Relaxed structures: Pt2Te2ClF3

In Pt2Te2ClF3, every Te atom was replaced by S or Se. Each began in the structure of Pt2Te2ClF3, and the atoms and the lattice relaxed within its symmetry.

Pt2Te2ClF3 (P1), relaxed in LDA (GPAW):
8
Lattice="3.7235 -0.159 -0.3303 0.6628 6.4255 -0.2847 0.0796 1.8357 6.1424" pbc="T T T"
Te 2.766 0.369 1.056
Cl 1.285 3.572 1.078
F 2.129 6.035 2.135
F 2.331 2.087 3.326
Te 1.612 7.701 4.347
F 3.333 4.565 4.699
Pt 3.425 6.476 5.663
Pt 1.062 3.439 5.947

Pt2Te2ClF3 (P1), relaxed in vdW-DF3-opt1 (Quantum ESPRESSO):
8
Lattice="3.7892 -0.2064 -0.1652 0.6101 6.4968 -0.0031 0.3448 2.1041 6.2172" pbc="T T T"
Pt 3.327 4.652 -0.113
Te 2.803 0.335 1.215
Cl 1.241 3.575 1.291
F 1.911 6.118 2.565
F 2.846 2.271 3.396
Te 1.851 8.04 4.718
F 3.636 4.852 5.024
Pt 1.361 3.735 6.1

Pt2S2ClF3 (P1), relaxed in vdW-DF3-opt1 (Quantum ESPRESSO):
8
Lattice="3.7166 -0.0328 -0.1215 0.8615 6.0663 -0.1129 0.4884 1.8638 6.2385" pbc="T T T"
S 3.307 6.327 1.063
Cl 0.912 3.253 1.474
F 2.326 5.773 2.327
F 2.764 2.144 3.571
S 1.741 1.558 4.783
F 4.173 4.652 4.847
Pt 3.951 6.407 6.019
Pt 1.58 3.339 6.17

Pt2S2ClF3 (P1), relaxed in r2SCAN+rVV10 (our DFT code):
8
Lattice="3.8988 -0.084 -0.2509 0.8251 5.8656 -0.1145 0.2809 1.8383 6.3124" pbc="T T T"
S 3.313 6.068 1.005
Cl 0.766 3.087 1.518
F 2.368 5.55 2.25
F 2.738 2.123 3.607
S 1.704 1.56 4.754
F 4.171 4.494 4.77
Pt 3.798 6.169 6.004
Pt 1.441 3.266 6.193

Pt2Se2ClF3 (P1), relaxed in LDA (GPAW):
8
Lattice="3.5407 -0.1264 -0.0936 0.6747 6.2362 -0.0992 0.4661 1.9083 5.8778" pbc="T T T"
Se 2.555 0.323 1.171
Cl 1.168 3.445 1.262
F 1.99 5.87 2.368
F 2.691 2.148 3.216
Se 2.033 7.666 4.404
F 3.649 4.613 4.688
Pt 3.669 6.481 5.709
Pt 1.438 3.436 5.801

Pt2Se2ClF3 (P1), relaxed in vdW-DF3-opt1 (Quantum ESPRESSO):
8
Lattice="3.6273 -0.0919 -0.0893 0.7536 6.2942 -0.1127 0.509 1.9183 6.1282" pbc="T T T"
Se 3.344 6.624 1.092
Cl 1.126 3.453 1.34
F 2.14 5.942 2.419
F 2.743 2.186 3.408
Se 1.494 1.471 4.703
F 3.85 4.699 4.875
Pt 3.856 6.567 5.936
Pt 1.516 3.46 6.06

Pt2Se2ClF3 (P1), relaxed in r2SCAN+rVV10 (our DFT code):
8
Lattice="3.7122 -0.0757 -0.1496 0.7998 6.203 -0.1383 0.4381 1.8884 6.3066" pbc="T T T"
Se 3.406 6.52 1.04
Cl 1.023 3.371 1.4
F 2.288 5.87 2.365
F 2.691 2.172 3.547
Se 1.537 1.483 4.814
F 3.931 4.648 4.956
Pt 3.88 6.475 6.041
Pt 1.483 3.412 6.218

Pt2Se2ClF3 (P1), held on the lattice of Pt2Te2ClF3, relaxed in rVV10 (our DFT code):
8
Lattice="3.9206 -0.1629 -0.1995 0.7048 6.5273 -0.0656 0.3306 2.0605 6.4055" pbc="T T T"
Se 3.409 6.802 1.071
Cl 1.033 3.533 1.372
F 2.233 6.196 2.432
F 2.72 2.231 3.59
Se 1.509 1.605 4.915
F 3.989 4.917 5.1
Pt 3.837 6.839 6.18
Pt 1.425 3.637 6.307

Pt2Se2ClF3 (P1), held on the lattice of Pt2Te2ClF3, relaxed in vdW-DF3-opt1 (Quantum ESPRESSO):
8
Lattice="3.7885 -0.207 -0.1613 0.6094 6.4983 0.0056 0.3511 2.1123 6.2142" pbc="T T T"
Se 3.26 6.76 1.115
Cl 1.062 3.526 1.314
F 2.054 6.153 2.442
F 2.683 2.246 3.509
Se 1.428 1.621 4.81
F 3.788 4.914 5.04
Pt 1.382 3.668 6.131
Pt 3.692 6.84 6.087

Pt2Se2ClF3 (P1), held on the lattice of Pt2Te2ClF3, relaxed in r2SCAN+rVV10 (our DFT code):
8
Lattice="3.8372 -0.1352 -0.343 0.7233 6.4446 -0.2942 0.0955 1.8366 6.4279" pbc="T T T"
Se 2.65 0.282 1.017
Cl 1.007 3.491 1.235
F 2.299 6.103 2.066
F 2.374 2.075 3.621
Se 1.258 1.399 4.9
F 3.692 4.667 4.891
Pt 3.56 6.571 5.904
Pt 1.157 3.388 6.253
